Crystal record: ZrScAg6 (P-6m2)

This crystal was built from ThHg3 (P63/mmc) by replacing Th by Sc, then replacing 50% of the Sc by Zr in an ordered pattern, then replacing Hg by Ag.

Method
We optimised the atoms and lattice with plane-wave r2SCAN in our DFT code, keeping the symmetry. For comparison we relaxed it with PBEsol (our DFT code) and the machine-learned potential MACE-MPA-0.

Computing times, on virtual CPUs of a shared Intel Xeon (Granite Rapids) server
Method | k-points | One run
r2SCAN (our DFT code) | 7×7×8 | 3.1 min on 1 CPU
r2SCAN (VASP) | 7×7×8 | not given
PBEsol (our DFT code) | 7×7×8 | 92 s on 1 CPU
MACE-MPA-0 | n/a | under 1 s on 1 CPU
One run is the wall time to compute the 8-atom cell from scratch, at fixed geometry with those k-points, plus any analysis of its bands, orbitals and charges, which differs between methods.

The density of states is a broadened average over interpolated bands, and can be 20% or more from the value at the Fermi level itself.

Structure
The crystal is hexagonal (P-6m2). Its primitive cell in extended XYZ format, in Å:
8
Lattice="5.9945 0 0 -2.9973 5.1914 0 0 0 4.7544" pbc="T T T"
Ag 2.997 3.494 1.189
Ag -1.516 4.336 3.566
Ag 1.516 4.336 3.566
Ag 1.47 0.849 1.189
Ag 4.525 0.849 1.189
Ag 0 1.711 3.566
Zr 0 3.461 1.189
Sc 2.997 1.73 3.566

Properties
Method | Formation energy (eV/atom) | Volume per atom (Å³) | Bulk modulus (GPa) | Density of states within 0.4 eV of E_F (states/eV per atom)
r2SCAN | −0.054 | 18.49 | n/a | 0.71
PBEsol | −0.099 | 17.89 | n/a | 0.74
MACE-MPA-0 | −0.093 | 18.82 | 85 | n/a

It has no band gap in r2SCAN.

Stability
At 0 K, MACE-MPA-0 finds no imaginary vibration in a supercell of 64 atoms.